Relaxed structures: HfTaSnSe6

In HfTaSnSe6, one Ta atom in 4 was replaced by V or Nb. All runs used one cell of 36 atoms, in which the atoms and the lattice relaxed.

V substituting for Ta in HfTaSnSe6 (P3m1), 1 in 4, spin-polarized, relaxed in rev-vdW-DF2 (VASP):
{"group": "P3m1", "cell": {"a": 7.406, "c": 18.467}, "sites": [["Hf", "1a", 0, 0, 0.3367], ["Hf", "3d", 0.5, 0.0001, 0.3368], ["Se", "1b", "1/3", "2/3", 0.2504], ["Se", "1b", "1/3", "2/3", 0.5811], ["Se", "1b", "1/3", "2/3", 0.9079], ["Se", "1c", "2/3", "1/3", 0.0868], ["Se", "1c", "2/3", "1/3", 0.4234], ["Se", "1c", "2/3", "1/3", 0.7505], ["Se", "3d", 0.1662, 0.3323, 0.7479], ["Se", "3d", 0.1666, 0.3332, 0.4232], ["Se", "3d", 0.1667, 0.3334, 0.0868], ["Se", "3d", 0.3322, 0.1661, 0.5838], ["Se", "3d", 0.333, 0.1665, 0.908], ["Se", "3d", 0.3334, 0.1667, 0.2503], ["Sn", "1a", 0, 0, 0.9976], ["Sn", "3d", 0, 0.5, 0.9974], ["Ta", "3d", 0.0002, 0.5001, 0.6659], ["V", "1a", 0, 0, 0.6657]]}

Nb substituting for Ta in HfTaSnSe6 (P3m1), 1 in 4, relaxed in r2SCAN+D3(BJ) (VASP):
{"group": "P3m1", "cell": {"a": 7.384, "c": 18.647}, "sites": [["Hf", "1a", 0, 0, 0.336], ["Hf", "3d", 0.5, 0, 0.336], ["Nb", "1a", 0, 0, 0.6663], ["Se", "1b", "1/3", "2/3", 0.2514], ["Se", "1b", "1/3", "2/3", 0.5834], ["Se", "1b", "1/3", "2/3", 0.9109], ["Se", "1c", "2/3", "1/3", 0.0845], ["Se", "1c", "2/3", "1/3", 0.4205], ["Se", "1c", "2/3", "1/3", 0.7492], ["Se", "3d", 0.1666, 0.3333, 0.0845], ["Se", "3d", "1/6", "1/3", 0.4206], ["Se", "3d", 0.1681, 0.3361, 0.7493], ["Se", "3d", 0.3333, 0.1666, 0.2515], ["Se", "3d", 0.3333, 0.1666, 0.9109], ["Se", "3d", 0.3361, 0.168, 0.5833], ["Sn", "1a", 0, 0, 0.9978], ["Sn", "3d", 0, 0.5, 0.9978], ["Ta", "3d", 0, 0.5, 0.6663]]}

Nb substituting for Ta in HfTaSnSe6 (P3m1), 1 in 4, relaxed in rev-vdW-DF2 (VASP):
{"group": "P3m1", "cell": {"a": 7.386, "c": 18.522}, "sites": [["Hf", "1a", 0, 0, 0.3362], ["Hf", "3d", 0.5, 0, 0.3362], ["Nb", "1a", 0, 0, 0.6664], ["Se", "1b", "1/3", "2/3", 0.2498], ["Se", "1b", "1/3", "2/3", 0.5816], ["Se", "1b", "1/3", "2/3", 0.908], ["Se", "1c", "2/3", "1/3", 0.0867], ["Se", "1c", "2/3", "1/3", 0.4227], ["Se", "1c", "2/3", "1/3", 0.751], ["Se", "3d", 0.1667, 0.3333, 0.0868], ["Se", "3d", 0.1667, 0.3333, 0.4228], ["Se", "3d", 0.1678, 0.3357, 0.7511], ["Se", "3d", 0.3333, 0.1666, 0.908], ["Se", "3d", 0.3333, 0.1666, 0.2499], ["Se", "3d", 0.3356, 0.1678, 0.5816], ["Sn", "1a", 0, 0, 0.9975], ["Sn", "3d", 0, 0.5, 0.9975], ["Ta", "3d", 0.5, 0, 0.6663]]}
